Relaxed structures: BiSbO4

A uniaxial stress strained BiSbO4 along [010]. Positive strain is tensile. Indices refer to the conventional cell of the ordered crystal (Cmmm). On the tetragonal axes of the simpler crystal in which Sb and Bi aren't told apart, [010] is of the type <110>. The atoms and the rest of the lattice relaxed, so that the only stress is the imposed one.

BiSbO4 (Cmmm), +0.8% uniaxial strain along [010], relaxed in PBE (VASP):
{"group": "Cmmm", "cell": {"a": 7.197, "b": 7.493, "c": 3.303}, "sites": [["Bi", "2a", 0, 0, 0], ["O", "4h", 0.2256, 0, 0.5], ["O", "4i", 0, 0.3267, 0], ["Sb", "2c", 0, 0.5, 0.5]]}

BiSbO4 (Cmmm), +1.6% uniaxial strain along [010], relaxed in PBE (VASP):
{"group": "Cmmm", "cell": {"a": 7.199, "b": 7.553, "c": 3.298}, "sites": [["Bi", "2a", 0, 0, 0], ["O", "4h", 0.2255, 0, 0.5], ["O", "4i", 0, 0.3274, 0], ["Sb", "2c", 0, 0.5, 0.5]]}

BiSbO4 (Cmmm), +2.4% uniaxial strain along [010], relaxed in PBE (VASP):
{"group": "Cmmm", "cell": {"a": 7.201, "b": 7.612, "c": 3.292}, "sites": [["Bi", "2a", 0, 0, 0], ["O", "4h", 0.2253, 0, 0.5], ["O", "4i", 0, 0.3281, 0], ["Sb", "2c", 0, 0.5, 0.5]]}

BiSbO4 (Cmmm), +2.4% uniaxial strain along [010], other dimensions held, relaxed in PBE (VASP):
{"group": "Cmmm", "cell": {"a": 7.195, "b": 7.612, "c": 3.31}, "sites": [["Bi", "2a", 0, 0, 0], ["O", "4h", 0.2249, 0, 0.5], ["O", "4i", 0, 0.3283, 0], ["Sb", "2c", 0, 0.5, 0.5]]}
